Relaxed structures from a DFT study of Si on O's site in Ga2O3 (C2/m)

They can include metastable forms and reference structures, such as a clean host or a free molecule. Learned potentials proposed many of the starting structures, and made any amorphous part.

A periodic cell (Ga32O47Si), relaxed in r2SCAN:
80
Lattice="7.5168 1.5199 -5.6385 -6.1282 7.5993 -0.0024 4.7396 7.5993 5.6432" pbc="T T T"
O 3.43 5.858 -5.155
Ga 5.282 3.054 -4.552
Ga 5.31 6.061 -4.593
O 7.168 3.019 -4.183
Ga 8.205 4.51 -3.983
Ga 2.093 6.052 -3.932
O 0.854 7.432 -3.948
Ga 1.947 9.006 -3.837
O 4.984 7.656 -3.529
O 4.969 1.549 -3.395
O 4.967 4.566 -3.385
O 2.588 2.984 -2.165
O 8.762 7.611 -2.189
O 2.582 12.166 -2.213
O 2.578 6.069 -2.15
O 2.593 9.135 -2.14
Ga -0.346 6.126 -1.74
Ga 5.401 7.634 -1.727
Ga 5.409 10.679 -1.67
Ga 5.454 4.578 -1.634
Ga -0.715 9.148 -1.628
Ga 5.436 13.765 -1.584
O 0.386 4.513 -1.4
O 6.413 6.13 -1.383
O 6.406 9.145 -1.404
O 6.403 12.21 -1.36
O 0.383 7.705 -1.271
O 0.299 10.655 -1.326
Ga 2.077 1.45 -1.108
Ga 8.333 6.086 -1.082
Ga 2.265 4.505 -1.009
Ga 2.271 7.618 -0.991
Ga 8.289 9.129 -1.018
Ga 2.206 10.663 -1.044
O -1.681 6.088 -0.374
O 4.13 7.601 -0.36
O 4.09 10.682 -0.363
O 4.134 4.535 -0.308
O -2.01 9.046 -0.297
O 10.138 9.15 -0.281
O 4.082 13.694 -0.294
Si -4.705 6.974 -0.219
O 8.131 7.584 0.284
O 2.001 12.2 0.316
O 2.058 3.087 0.407
O 2.069 6.053 0.356
O 2.062 9.16 0.376
O 8.121 10.613 0.399
Ga -1.942 7.608 1.022
Ga 3.908 9.172 1.039
Ga 3.894 12.185 1.034
Ga 3.918 6.062 1.058
Ga -2.225 10.613 1.081
Ga 3.792 15.191 1.126
O 5.782 9.16 1.33
O -0.285 4.542 1.413
O 5.803 6.063 1.424
O -0.309 10.59 1.406
O 5.78 12.146 1.448
O -0.141 7.598 1.473
Ga 6.747 7.627 1.504
Ga 0.669 12.12 1.605
Ga 0.773 6.02 1.683
Ga 0.798 9.15 1.728
Ga 6.809 10.644 1.717
O 3.485 7.61 2.136
O -2.564 9.06 2.188
O 3.455 10.694 2.154
O 3.618 4.582 2.275
O 3.418 13.617 2.329
O 1.469 15.343 3.081
O 1.227 12.051 3.355
O 1.217 9.141 3.512
Ga 3.762 7.763 3.92
Ga 3.921 10.754 3.926
O 4.847 9.214 4.066
Ga 1.585 13.734 4.065
O -1.28 13.918 4.439
Ga 0.776 10.656 4.683
O 2.696 10.682 5.317

A periodic cell (Ga32O47Si, charge +2), relaxed in r2SCAN:
80
Lattice="7.5168 1.5199 -5.6385 -6.1282 7.5993 -0.0024 4.7396 7.5993 5.6432" pbc="T T T"
O 3.417 6.195 -5.301
Ga 1.899 9.145 -4.687
Ga 5.204 3.07 -4.605
Ga 5.269 6.088 -4.579
O 7.06 3.062 -4.224
O 0.945 7.622 -4.196
Ga 8.141 4.53 -3.991
Ga 2.043 6.152 -4.011
Si 4.04 9.123 -3.571
O 4.79 1.521 -3.491
O 4.867 4.594 -3.431
O 4.724 7.566 -3.195
O 4.733 10.677 -3.197
O 2.568 3.13 -2.265
O 2.881 9.125 -2.289
O 2.486 6.116 -2.226
O 8.719 7.574 -2.199
O 2.568 12.163 -2.245
Ga -0.592 6.035 -1.773
Ga -0.626 9.159 -1.828
Ga 5.426 4.533 -1.682
Ga 5.492 7.559 -1.502
Ga 5.497 10.681 -1.506
O 0.323 4.515 -1.361
O 0.28 7.622 -1.362
O 6.446 9.118 -1.368
O 0.363 10.636 -1.44
O 6.458 12.21 -1.373
O 6.445 6.03 -1.347
Ga 2.227 1.664 -1.185
Ga 2.225 4.607 -1.066
Ga 8.344 6.047 -1.063
Ga 2.245 7.607 -1.069
Ga 8.346 9.106 -1.081
Ga 2.269 10.658 -1.098
O -1.998 5.968 -0.498
O -2.008 9.233 -0.506
O 4.098 4.554 -0.359
O 10.215 9.124 -0.371
O 4.069 13.664 -0.361
O 4.107 7.588 -0.291
O 4.116 10.645 -0.286
O 2.058 9.129 0.249
O 2.053 6.047 0.331
O 8.122 7.589 0.338
O 8.117 10.662 0.298
O 2.025 12.127 0.328
O 2.023 2.96 0.357
Ga -1.83 7.602 0.492
Ga 3.93 6.072 1.037
Ga 3.84 15.184 1.012
Ga 3.939 9.125 1.05
Ga -2.247 10.637 1.053
Ga 3.884 12.148 1.062
O -0.351 4.581 1.404
O 5.831 6.091 1.435
O -0.186 7.577 1.363
O 5.847 9.12 1.441
O -0.348 10.569 1.355
O 5.804 12.209 1.355
Ga 0.778 9.12 1.619
Ga 6.8 10.691 1.618
Ga 0.646 12.117 1.569
Ga 0.768 6.032 1.67
Ga 6.858 7.602 1.705
O 3.573 4.56 2.202
O 3.506 7.6 2.177
O 3.56 10.616 2.232
O 3.478 13.669 2.185
O 1.162 12.082 3.34
O 1.207 9.1 3.397
O 1.121 15.199 3.55
Ga 3.983 7.602 3.911
Ga 4.013 10.625 4.006
Ga -2.119 12.175 3.98
O 5.029 9.087 4.348
O -1.106 13.711 4.34
Ga 0.84 13.537 4.442
Ga 0.836 10.608 4.539
O 2.659 10.663 5.287

A periodic cell (Ga32O47Si, charge +4), relaxed in r2SCAN:
80
Lattice="7.5168 1.5199 -5.6385 -6.1282 7.5993 -0.0024 4.7396 7.5993 5.6432" pbc="T T T"
O 3.515 6.086 -5.324
Ga 5.322 3.105 -4.639
Ga 5.39 6.074 -4.625
O 7.356 2.842 -4.414
O 1.27 7.82 -4.425
Ga 8.318 4.448 -3.971
Ga 2.247 6.213 -3.975
O 5.224 1.51 -3.461
O 4.895 7.567 -3.495
O 5.014 4.541 -3.449
Ga 1.115 9.126 -3.035
O 2.649 3 -2.179
O 2.577 6.144 -2.178
O 8.81 7.759 -2.193
O 2.549 12.099 -2.182
O 2.638 9.129 -2.055
Ga 5.525 4.527 -1.677
Ga -0.602 6.077 -1.681
Ga 5.336 7.529 -1.722
Ga 5.333 10.733 -1.691
Ga -0.997 9.065 -1.587
O 0.336 7.715 -1.548
O 6.247 9.128 -1.54
O 0.311 10.483 -1.535
O 0.353 4.54 -1.356
O 6.488 6.1 -1.416
O 6.498 12.158 -1.425
Ga 2.265 4.57 -1.054
Ga 8.385 6.036 -1.051
Ga 2.2 1.5 -1.02
Ga 2.281 7.599 -0.905
Ga 2.272 10.64 -0.902
Ga 7.894 9.117 -0.841
O 4.172 4.543 -0.369
O -1.948 6.12 -0.351
O 4.147 13.718 -0.394
O 4.156 7.581 -0.318
O 10.631 9.091 -0.317
O 4.152 10.689 -0.282
O -2.123 9.056 -0.212
O 2.072 3.066 0.343
O 8.199 7.649 0.341
O 2.079 6.081 0.37
O 8.205 10.596 0.356
O 2.093 12.164 0.367
O 2.089 9.122 0.456
Ga 4.034 6.049 1.003
Ga 4.048 9.149 1.037
Ga 3.931 15.125 0.977
Ga -2.203 10.679 1.096
Ga 4.03 12.156 1.092
Ga -2.148 7.59 1.151
O 5.963 9.161 1.284
O -0.241 4.473 1.426
O 5.917 6.077 1.386
O -0.254 7.561 1.352
O -0.267 10.624 1.359
O 5.95 12.278 1.372
Ga 0.712 6.012 1.624
Ga 6.839 7.609 1.727
Ga 0.687 9.102 1.661
Ga 6.852 10.723 1.718
Ga 0.748 12.144 1.658
O 3.741 7.597 2.127
O 3.628 4.612 2.241
O -2.631 9.141 2.19
O 3.709 10.623 2.242
O 3.662 13.696 2.183
O 1.241 12.148 3.422
O 1.438 15.261 3.406
Ga 2.684 7.582 3.514
O 1.292 8.932 3.476
Ga 4.145 10.574 4.013
Ga -1.943 12.251 3.995
O 5.028 8.948 4.336
O -1.002 13.836 4.349
Ga 0.972 13.704 4.53
Ga 0.863 10.679 4.609
O 2.75 10.591 5.271
Si -1.186 15.178 5.467

A periodic cell (Ga32O47Si, charge -1, atomic moments summing to 0.7 μB), relaxed in r2SCAN:
80
Lattice="7.5168 1.5199 -5.6385 -6.1282 7.5993 -0.0024 4.7396 7.5993 5.6432" pbc="T T T"
O 3.435 6.009 -5.287
Ga 5.226 3.063 -4.588
Ga 5.341 6.054 -4.609
O 7.042 3.141 -4.119
O 0.919 7.484 -4.122
Ga 2.129 6.102 -3.98
Ga 1.705 9.109 -3.706
O 4.967 1.517 -3.434
O 4.848 4.585 -3.424
O 5.092 7.525 -3.404
O 2.604 3.074 -2.244
O 2.574 6.112 -2.194
O 8.726 7.585 -2.222
O 2.617 12.129 -2.224
O 2.484 9.118 -2.056
Ga 5.434 4.567 -1.692
Ga -0.627 6.07 -1.742
Ga -0.686 9.141 -1.659
Ga 5.45 7.576 -1.631
Ga 5.435 10.639 -1.649
O 0.344 4.541 -1.447
O 6.461 6.059 -1.363
O 0.296 7.606 -1.362
O 6.438 9.113 -1.375
O 0.313 10.667 -1.37
O 6.421 12.165 -1.354
Ga 2.188 1.575 -1.195
Ga 8.359 6.053 -1.1
Ga 8.348 9.104 -1.07
Ga 2.234 4.583 -1.047
Ga 2.2 7.59 -0.971
Ga 2.206 10.662 -0.996
O 4.122 4.604 -0.367
O -1.891 5.936 -0.408
O 4.091 13.667 -0.374
O 4.115 7.607 -0.334
O 10.217 9.11 -0.346
O -1.928 9.222 -0.341
O 4.109 10.64 -0.342
O 8.155 7.599 0.291
O 2.039 12.167 0.318
O 2.066 3.2 0.367
O 2.048 6.101 0.351
Si -4.216 7.676 0.442
O 2.045 9.128 0.422
O 8.135 10.611 0.353
Ga 3.939 6.079 1.046
Ga -2.185 10.645 1.018
Ga 3.938 12.166 1.02
Ga 3.841 15.169 1.037
Ga -2.033 7.546 1.062
Ga 3.912 9.125 1.08
O 5.821 9.137 1.349
O -0.266 4.516 1.376
O 5.843 6.081 1.354
O -0.204 7.588 1.399
O -0.27 10.661 1.392
O 5.832 12.185 1.381
Ga 0.74 2.994 1.636
Ga 6.82 7.611 1.586
Ga 6.802 10.662 1.649
Ga 0.724 12.173 1.632
Ga 0.728 6.025 1.654
Ga 0.717 9.149 1.7
O 3.595 4.566 2.196
O 3.554 7.584 2.199
O -2.475 9.149 2.214
O 3.51 10.682 2.169
O 3.468 13.633 2.183
O 1.326 15.196 3.273
O 1.195 12.112 3.402
O 1.182 9.127 3.465
Ga 3.966 10.694 3.946
Ga 4.035 7.606 3.981
Ga -2.078 12.169 3.965
O 4.946 9.182 4.088
O -1.081 13.686 4.223
Ga 0.965 13.65 4.455
Ga 0.793 10.64 4.621
O 2.683 10.628 5.29

A periodic cell (Ga32O47Si, charge +1, atomic moments summing to 0.7 μB), relaxed in r2SCAN:
80
Lattice="7.5168 1.5199 -5.6385 -6.1282 7.5993 -0.0024 4.7396 7.5993 5.6432" pbc="T T T"
O 3.427 6.193 -5.283
Ga 2.016 9.142 -4.761
Ga 5.235 3.061 -4.62
Ga 5.268 6.084 -4.579
O 7.103 3.037 -4.28
O 0.989 7.641 -4.27
Ga 8.15 4.515 -3.989
Ga 2.05 6.162 -4
O 4.83 1.528 -3.502
Si 3.998 9.125 -3.494
O 4.885 4.581 -3.432
O 4.702 7.553 -3.164
O 4.713 10.687 -3.161
O 2.568 3.094 -2.246
O 2.496 6.112 -2.214
O 8.695 7.576 -2.218
O 2.552 12.16 -2.232
O 2.928 9.123 -2.124
Ga -0.588 6.053 -1.773
Ga -0.616 9.161 -1.826
Ga 5.425 4.53 -1.676
Ga 5.479 7.552 -1.486
Ga 5.489 10.676 -1.485
O 0.326 4.528 -1.367
O 6.442 6.029 -1.357
O 0.311 7.63 -1.397
O 6.438 9.112 -1.372
O 0.372 10.642 -1.441
O 6.451 12.201 -1.366
Ga 2.208 1.592 -1.17
Ga 2.224 4.587 -1.068
Ga 8.34 6.055 -1.067
Ga 8.346 9.104 -1.084
Ga 2.267 10.658 -1.063
Ga 2.252 7.607 -1.042
O -1.975 5.965 -0.494
O -1.98 9.24 -0.504
O 4.095 4.555 -0.363
O 10.192 9.125 -0.39
O 4.064 13.655 -0.374
O 4.109 7.573 -0.255
O 4.118 10.663 -0.251
O 2.044 6.039 0.334
O 8.136 7.589 0.314
O 2.044 9.127 0.294
O 8.124 10.668 0.311
O 2.017 12.133 0.339
O 2.027 2.966 0.367
Ga -1.906 7.603 0.508
Ga -2.252 10.626 1.046
Ga 3.869 15.199 0.991
Ga 3.92 6.066 1.057
Ga 3.92 9.128 1.086
Ga 3.896 12.163 1.068
O -0.21 7.575 1.333
O -0.355 4.564 1.407
O 5.825 6.079 1.399
O 5.836 9.129 1.403
O -0.355 10.576 1.371
O 5.818 12.211 1.375
Ga 0.749 9.112 1.63
Ga 6.806 10.684 1.634
Ga 0.649 12.12 1.599
Ga 0.74 6.032 1.653
Ga 6.845 7.601 1.653
O 3.543 4.535 2.187
O 3.495 7.595 2.195
O 3.524 10.646 2.228
O 3.512 13.688 2.173
O 1.175 9.108 3.405
O 1.154 12.108 3.369
O 1.185 15.196 3.444
Ga 4.005 7.604 3.931
Ga 3.999 10.653 3.992
Ga -2.132 12.155 3.96
O 5.006 9.133 4.246
O -1.126 13.669 4.235
Ga 0.816 13.604 4.464
Ga 0.827 10.621 4.553
O 2.656 10.663 5.285

A periodic cell (Ga32O47Si, charge +3, atomic moments summing to 0.8 μB), relaxed in r2SCAN:
80
Lattice="7.5168 1.5199 -5.6385 -6.1282 7.5993 -0.0024 4.7396 7.5993 5.6432" pbc="T T T"
O 3.428 6.198 -5.312
Ga 1.846 9.163 -4.766
Ga 5.296 6.035 -4.659
Ga 5.201 3.06 -4.592
O 7.075 3.074 -4.232
O 0.972 7.628 -4.244
Ga 8.162 4.542 -3.984
Ga 2.06 6.152 -4.011
O 4.803 1.52 -3.48
O 4.858 4.61 -3.452
Si 3.869 9.129 -3.478
O 4.756 7.702 -3.252
O 4.769 10.548 -3.254
O 2.57 3.133 -2.27
O 2.516 6.14 -2.23
O 8.733 7.582 -2.192
O 2.755 9.131 -2.238
O 2.58 12.15 -2.24
Ga -0.603 6.033 -1.767
Ga -0.628 9.157 -1.812
Ga 5.418 4.558 -1.705
Ga 5.494 7.581 -1.517
Ga 5.494 10.673 -1.517
O 0.318 4.513 -1.354
O 6.443 6.05 -1.391
O 0.278 7.615 -1.38
O 6.453 9.125 -1.366
O 0.329 10.654 -1.433
O 6.449 12.204 -1.405
Ga 2.237 1.663 -1.202
Ga 2.216 4.623 -1.088
Ga 8.347 6.055 -1.066
Ga 8.347 9.099 -1.057
Ga 2.223 10.675 -1.051
Ga 2.204 7.603 -1.026
O -2.005 6.004 -0.461
O -2.015 9.196 -0.47
O 4.095 4.565 -0.371
O 10.225 9.123 -0.355
O 4.065 13.656 -0.361
O 4.096 7.596 -0.311
O 4.107 10.645 -0.298
O 2.039 6.058 0.329
O 8.125 7.588 0.343
O 2.035 9.134 0.277
O 8.122 10.662 0.299
O 2.016 12.125 0.329
O 2.036 2.957 0.358
Ga -1.822 7.603 0.545
Ga 3.93 6.086 1.034
Ga 3.936 9.132 1.049
Ga -2.229 10.698 0.995
Ga 3.839 15.178 1.023
Ga 3.898 12.15 1.063
O -0.349 4.581 1.402
O 5.828 6.087 1.427
O -0.198 7.574 1.376
O 5.843 9.119 1.449
O -0.36 10.563 1.36
O 5.814 12.216 1.354
Ga 0.769 9.122 1.645
Ga 6.796 10.69 1.608
Ga 0.64 12.113 1.572
Ga 0.768 6.027 1.683
Ga 6.847 7.598 1.702
O 3.566 4.563 2.198
O 3.503 7.606 2.163
O 3.582 10.613 2.237
O 3.482 13.665 2.188
O 1.173 12.068 3.334
O 1.217 9.082 3.409
O 1.132 15.192 3.551
Ga 3.954 7.59 3.897
Ga 4.044 10.599 4.006
Ga -2.126 12.176 3.982
O -1.104 13.719 4.336
O 5.043 9.039 4.405
Ga 0.826 13.522 4.42
Ga 0.828 10.589 4.524
O 2.67 10.654 5.266

A periodic cell (Ga32O47Si), relaxed in r2SCAN:
80
Lattice="7.5168 1.5199 -5.6385 -6.1282 7.5993 -0.0024 4.7396 7.5993 5.6432" pbc="T T T"
O 3.412 6.114 -5.301
Ga 5.312 3.063 -4.59
Ga 5.289 6.067 -4.586
O 7.215 3.045 -4.293
O 1.077 7.606 -4.263
Ga 8.204 4.565 -3.963
Ga 2.077 6.088 -3.999
Ga 2.073 9.125 -3.969
O 4.933 1.502 -3.465
O 4.944 4.56 -3.42
O 4.863 7.558 -3.439
O 8.902 7.478 -2.277
O 2.577 3.023 -2.193
O 2.517 6.061 -2.219
O 2.514 9.103 -2.199
O 2.561 12.138 -2.202
Ga 5.395 4.493 -1.656
Ga 5.366 7.477 -1.666
Ga -0.752 9.08 -1.685
Ga 5.368 10.77 -1.673
Ga -0.718 6.048 -1.634
O 6.438 12.296 -1.478
O 0.291 4.542 -1.368
O 6.426 5.957 -1.406
O 0.26 10.58 -1.397
O 0.242 7.581 -1.315
Ga 8.679 9.132 -1.329
Ga 2.145 7.576 -1.064
Ga 2.213 1.53 -0.998
Ga 2.179 4.559 -1.037
Ga 8.317 6.05 -1.023
Ga 2.147 10.635 -1.05
Si 6.521 9.124 -0.738
O 4.057 4.553 -0.361
O 10.296 9.129 -0.374
O -2.039 6.105 -0.322
O 3.97 7.537 -0.332
O -2.044 9.108 -0.336
O 3.977 10.671 -0.34
O 4.114 13.646 -0.344
O 2.007 3.048 0.348
O 1.976 6.065 0.345
O 1.959 9.097 0.338
O -4.116 7.611 0.358
O 8.232 10.861 0.429
O 1.998 12.126 0.377
O 8.232 7.367 0.454
Ga 3.882 6.091 1.032
Ga 3.811 9.115 0.976
O 6.067 9.115 1.007
Ga -2.236 10.658 1.041
Ga 3.909 12.141 1.036
Ga -2.246 7.598 1.103
Ga 3.923 15.145 1.064
O 5.834 12.158 1.344
O -0.327 4.555 1.387
O 5.797 6.083 1.391
O -0.336 10.654 1.354
O -0.343 7.597 1.581
Ga 0.681 6.051 1.663
Ga 6.916 7.5 1.7
Ga 0.658 9.151 1.651
Ga 6.924 10.736 1.694
Ga 0.671 12.159 1.678
O 3.539 4.588 2.174
O 3.627 7.645 2.197
O -2.648 9.165 2.187
O 3.684 10.593 2.175
O 3.604 13.629 2.239
O 1.379 9.261 3.341
O 1.229 12.196 3.428
O 1.167 15.222 3.458
Ga -2.136 12.237 3.945
Ga 4.134 7.633 3.964
Ga 4.017 10.642 3.972
O 5.086 9.158 4.207
O -1.069 13.704 4.26
Ga 0.8 10.675 4.594
Ga 0.825 13.678 4.619
O 2.729 10.677 5.291

A periodic cell (Ga32O47Si, charge +2), relaxed in r2SCAN:
80
Lattice="7.5168 1.5199 -5.6385 -6.1282 7.5993 -0.0024 4.7396 7.5993 5.6432" pbc="T T T"
O 3.411 6.017 -5.3
Ga 5.332 3.049 -4.556
Ga 5.251 6.051 -4.557
O 7.227 3.028 -4.311
O 1.101 7.617 -4.253
Ga 8.2 4.541 -3.959
Ga 2.108 6.121 -3.966
Ga 2.095 9.129 -3.942
O 4.947 1.51 -3.477
O 4.91 4.547 -3.411
O 4.866 7.581 -3.435
O 8.832 7.396 -2.417
O 2.544 6.09 -2.193
O 2.55 9.125 -2.18
O 2.521 12.149 -2.198
O 2.588 3.051 -2.118
Ga -0.739 6.084 -1.684
Ga 5.343 7.833 -1.656
Ga -0.739 9.157 -1.685
Ga 5.34 10.384 -1.677
Ga 5.395 4.667 -1.631
Ga 5.408 13.554 -1.645
O 0.263 4.556 -1.39
O 6.377 6.245 -1.379
O 0.243 10.696 -1.407
O 6.389 11.975 -1.406
O 0.232 7.617 -1.339
Ga 8.287 6.07 -1.101
Ga 2.15 7.601 -1.055
Ga 2.142 10.655 -1.05
Ga 2.18 4.592 -1.006
Ga 2.223 1.538 -0.942
O 10.34 9.099 -0.404
O 4.035 13.711 -0.358
O 4.058 4.615 -0.328
O -2.037 6.058 -0.325
O 4.032 7.627 -0.251
O -2.035 9.118 -0.332
O 4.018 10.646 -0.327
Si 7.403 9.147 -0.149
O 1.986 6.1 0.335
O 1.941 9.127 0.313
O 2.012 3.063 0.379
O -4.13 7.582 0.361
O 1.981 12.191 0.359
O 8.065 7.651 0.452
O 8.028 10.612 0.502
Ga 3.754 9.118 1.027
Ga 3.872 12.177 1.031
Ga 3.974 15.191 1.036
Ga 3.858 6.077 1.089
Ga -2.26 7.581 1.052
O 6.124 9.109 1.109
Ga -2.255 10.653 1.065
O -0.376 4.484 1.325
O -0.371 10.686 1.324
O 5.769 6.079 1.439
O 5.784 12.25 1.352
Ga 0.588 6.001 1.527
O -0.361 7.579 1.539
Ga 0.564 9.162 1.528
Ga 0.657 12.155 1.675
Ga 6.833 7.466 1.856
Ga 6.69 10.786 1.873
O 3.56 4.546 2.229
O -2.632 9.109 2.186
O 3.756 10.608 2.19
O 3.496 13.705 2.191
O 3.491 7.616 2.326
O 1.36 9.334 3.192
O 1.204 12.154 3.426
O 1.182 15.19 3.55
Ga 1.481 7.606 3.842
Ga 4.278 7.543 4.04
Ga 4.002 10.619 4.02
O 5.117 9.143 4.184
O -1.046 13.543 4.286
Ga 0.777 10.634 4.531
Ga 0.842 13.619 4.657
O 2.633 10.538 5.289

A periodic cell (Ga32O47Si, charge +4), relaxed in r2SCAN:
80
Lattice="7.5168 1.5199 -5.6385 -6.1282 7.5993 -0.0024 4.7396 7.5993 5.6432" pbc="T T T"
O 3.43 5.995 -5.294
Ga 5.353 2.998 -4.621
Ga 5.264 5.995 -4.615
O 7.24 2.984 -4.313
O 1.143 7.617 -4.216
Ga 8.2 4.511 -3.971
Ga 2.164 6.131 -3.927
Ga 2.157 9.124 -3.9
O 4.873 1.476 -3.545
O 4.875 4.469 -3.467
O 4.893 7.578 -3.492
O 8.596 7.526 -2.38
O 2.739 6.165 -2.154
O 2.532 12.166 -2.21
O 2.681 3.107 -2.118
O 2.637 9.108 -2.137
Ga 5.364 4.469 -1.671
Ga -0.758 6.084 -1.737
Ga 4.99 7.332 -1.734
Ga -0.761 9.1 -1.742
Ga 5.425 10.521 -1.647
Ga 5.385 13.637 -1.631
O 0.315 4.611 -1.418
O 6.295 6.069 -1.437
O 0.247 7.592 -1.428
O 0.28 10.585 -1.439
O 6.375 12.11 -1.378
Ga 8.218 6.083 -1.128
Ga 2.178 10.663 -1.053
Ga 2.223 4.622 -0.98
Ga 2.099 7.632 -0.994
Ga 2.28 1.587 -0.949
O -2.031 6.033 -0.362
O 10.387 9.093 -0.441
O 3.985 13.789 -0.374
O 4.088 4.605 -0.301
O -2.012 9.126 -0.344
O 4.067 10.66 -0.323
O 4.074 7.65 -0.179
Si 6.986 9.215 -0.22
O 7.841 7.808 0.159
O 7.93 10.516 0.32
O 1.983 12.205 0.32
O 2.043 3.073 0.397
O 2.01 6.131 0.365
O -4.115 7.599 0.355
O 1.977 9.126 0.373
Ga -2.247 7.596 1.003
Ga 3.865 12.202 1.026
Ga 4.048 15.2 1.008
Ga 3.914 6.067 1.105
Ga 3.818 9.187 1.062
Ga -2.249 10.668 1.108
O 5.995 9.16 1.22
O -0.378 4.446 1.288
O -0.367 10.705 1.348
O -0.378 7.57 1.36
O 5.79 12.276 1.428
Ga 0.53 5.996 1.481
O 5.814 6.112 1.455
Ga 0.516 9.149 1.514
Ga 0.685 12.165 1.664
Ga 6.931 7.494 1.807
Ga 6.787 10.832 1.871
O 3.412 13.754 2.143
O 3.518 4.596 2.25
O -2.56 9.079 2.231
O 3.615 10.663 2.215
O 3.518 7.641 2.438
O 1.058 9.116 3.303
O 1.229 12.113 3.416
O 1.156 15.211 3.534
Ga 1.944 7.56 3.569
Ga 4.026 10.692 4.012
Ga 4.498 7.612 4.16
O 5.18 9.256 4.177
O -1.001 13.554 4.318
Ga 0.758 10.619 4.531
Ga 0.882 13.595 4.63
O 2.627 10.487 5.245

A periodic cell (Ga32O47Si, charge +1, atomic moments summing to 0.7 μB), relaxed in r2SCAN:
80
Lattice="7.5168 1.5199 -5.6385 -6.1282 7.5993 -0.0024 4.7396 7.5993 5.6432" pbc="T T T"
O 3.416 6.072 -5.277
Ga 5.26 3.023 -4.601
Ga 5.254 6.062 -4.531
O 7.177 3.024 -4.311
O 1.051 7.611 -4.27
Ga 8.176 4.526 -3.962
Ga 2.07 6.117 -3.987
Ga 2.047 9.123 -3.961
O 4.906 1.501 -3.469
O 4.876 4.52 -3.432
O 4.943 7.59 -3.374
O 8.899 7.375 -2.414
O 2.528 6.07 -2.218
O 2.537 9.103 -2.211
O 2.548 12.123 -2.212
O 2.578 3.043 -2.127
Ga 5.381 4.552 -1.657
Ga -0.748 6.075 -1.676
Ga -0.745 9.111 -1.682
Ga 8.879 9.122 -1.721
Ga 5.475 7.686 -1.587
Ga 5.467 10.55 -1.603
O 0.256 4.554 -1.384
O 6.413 6.05 -1.412
O 0.263 10.625 -1.418
O 6.424 12.183 -1.42
O 0.246 7.593 -1.344
Ga 8.296 6.049 -1.091
Ga 2.181 7.587 -1.078
Ga 2.174 10.627 -1.068
Ga 2.175 4.58 -1.012
Ga 2.217 1.54 -0.937
Si 7.087 9.142 -0.377
O 10.309 9.116 -0.419
O 4.037 13.713 -0.354
O 4.057 4.577 -0.345
O -2.035 6.082 -0.304
O 4.041 7.59 -0.303
O -2.034 9.111 -0.314
O 4.032 10.653 -0.343
O 1.999 6.083 0.32
O 1.987 9.109 0.3
O 2.016 3.043 0.396
O -4.116 7.599 0.396
O 8.039 7.627 0.403
O 8 10.609 0.429
O 2 12.159 0.359
Ga 3.833 9.118 0.995
Ga 3.875 12.168 1.031
Ga 3.9 15.199 1.017
Ga 3.889 6.082 1.053
Ga -2.238 7.59 1.111
O 6.052 9.108 1.141
Ga -2.236 10.646 1.082
O -0.366 4.493 1.329
O -0.339 10.679 1.319
O 5.796 6.077 1.423
O 5.783 12.223 1.356
Ga 0.629 5.999 1.548
O -0.312 7.585 1.532
Ga 0.631 9.167 1.54
Ga 0.68 12.158 1.679
Ga 6.86 7.487 1.824
Ga 6.757 10.772 1.828
O 3.577 4.57 2.2
O -2.556 9.116 2.248
O 3.73 10.61 2.179
O 3.491 13.697 2.196
O 3.577 7.63 2.255
O 1.412 9.349 3.206
O 1.227 12.193 3.435
O 1.173 15.213 3.541
Ga 4.226 7.598 4.001
Ga 3.978 10.632 3.999
Ga -2.132 12.156 3.973
O 5.098 9.169 4.218
O -1.05 13.631 4.287
Ga 0.787 10.658 4.542
Ga 0.84 13.654 4.664
O 2.632 10.575 5.294

A periodic cell (Ga32O47Si, charge +4), relaxed in r2SCAN:
80
Lattice="7.5168 1.5199 -5.6385 -6.1282 7.5993 -0.0024 4.7396 7.5993 5.6432" pbc="T T T"
O 3.455 6.051 -5.328
Ga 5.336 6.11 -4.667
Ga 5.323 3.113 -4.551
O 7.215 2.996 -4.214
O 1.355 7.583 -4.1
Ga 8.191 4.56 -3.992
Ga 2.264 5.98 -3.919
Ga 2.264 9.183 -3.906
O 4.99 7.645 -3.562
O 4.927 1.393 -3.446
O 4.97 4.633 -3.423
O 2.529 3.006 -2.29
O 2.686 6.064 -2.153
O 8.304 7.708 -2.188
Ga 6.143 8.17 -2.249
O 2.501 12.237 -2.202
O 2.654 9.177 -2.131
Ga -0.61 6.154 -1.662
Ga 5.364 10.461 -1.693
Ga 5.336 4.758 -1.634
Ga -0.608 9.228 -1.613
O 0.307 4.604 -1.417
O 0.275 10.809 -1.4
O 6.384 12.022 -1.368
O 0.357 7.677 -1.345
O 6.277 6.418 -1.17
Ga 2.216 4.529 -1.088
Ga 8.311 6.089 -1.051
Ga 2.302 7.622 -1.082
Ga 2.157 1.574 -1.039
Ga 8.517 9.231 -1.015
Ga 2.178 10.695 -1.035
O -2.026 6.115 -0.463
O -2.032 9.15 -0.419
O 4.067 13.762 -0.375
O 4.06 4.577 -0.303
O 10.29 9.071 -0.338
O 4.053 10.688 -0.342
O 4.275 7.593 -0.16
O 2.006 3.061 0.326
O 2.039 6.137 0.307
Si 5.939 7.457 0.307
O -4.111 7.629 0.289
O 7.734 7.665 0.332
O 2.003 9.137 0.357
O 8.167 10.568 0.372
O 2.011 12.278 0.366
Ga 4.455 15.204 0.843
Ga -2.241 7.648 0.874
Ga -2.235 10.643 1.047
Ga 3.918 12.163 1.004
O 5.781 8.97 1.145
Ga 3.797 9.15 1.114
Ga 3.779 6.048 1.151
O -0.293 4.588 1.391
O 5.76 6.191 1.377
O -0.326 10.681 1.367
O 5.82 12.178 1.387
Ga 0.718 6.105 1.539
O -0.364 7.61 1.502
Ga 6.717 10.55 1.599
Ga 0.639 12.223 1.643
Ga 0.662 9.161 1.659
O -2.637 9.113 2.146
Ga 2.151 15.278 2.131
O 3.472 4.543 2.249
O 3.557 10.702 2.211
O 3.52 13.913 2.157
O 3.406 7.596 2.275
O 1.161 9.146 3.436
O 1.107 12.19 3.404
O 1.017 15.214 3.462
Ga 4.155 7.6 3.927
Ga 4.018 10.685 3.99
Ga -2.053 12.053 3.966
O 5.013 9.165 4.244
O -1.15 13.621 4.367
Ga 0.78 10.669 4.567
Ga 0.773 13.662 4.608
O 2.689 10.628 5.295
